Relaxed structures: RuNiSi4

In RuNiSi4, every Si atom was replaced by Al or Ge. Each began in the structure of RuNiSi4, and the atoms and the lattice relaxed within its symmetry.

RuNiSi4 (R-3m), unstable to distortion according to a learned potential, relaxed in r2SCAN (VASP):
{"group": "R-3m", "cell": {"a": 3.859, "c": 19.401}, "sites": [["Ni", "3b", 0, 0, 0.5], ["Ru", "3a", 0, 0, 0], ["Si", "6c", 0, 0, 0.126], ["Si", "6c", 0, 0, 0.3803]]}

RuNiAl4 (R-3m), relaxed in r2SCAN (VASP):
{"group": "R-3m", "cell": {"a": 4.035, "c": 20.114}, "sites": [["Al", "6c", 0, 0, 0.1269], ["Al", "6c", 0, 0, 0.378], ["Ni", "3b", 0, 0, 0.5], ["Ru", "3a", 0, 0, 0]]}

RuNiGe4 (R-3m), relaxed in r2SCAN (VASP):
{"group": "R-3m", "cell": {"a": 4.063, "c": 20.2}, "sites": [["Ge", "6c", 0, 0, 0.1262], ["Ge", "6c", 0, 0, 0.3787], ["Ni", "3b", 0, 0, 0.5], ["Ru", "3a", 0, 0, 0]]}

RuNiAl4 (R-3m), held on the lattice of RuNiSi4, relaxed in r2SCAN (VASP):
{"group": "R-3m", "cell": {"a": 3.859, "c": 19.401}, "sites": [["Al", "6c", 0, 0, 0.1277], ["Al", "6c", 0, 0, 0.3797], ["Ni", "3b", 0, 0, 0.5], ["Ru", "3a", 0, 0, 0]]}
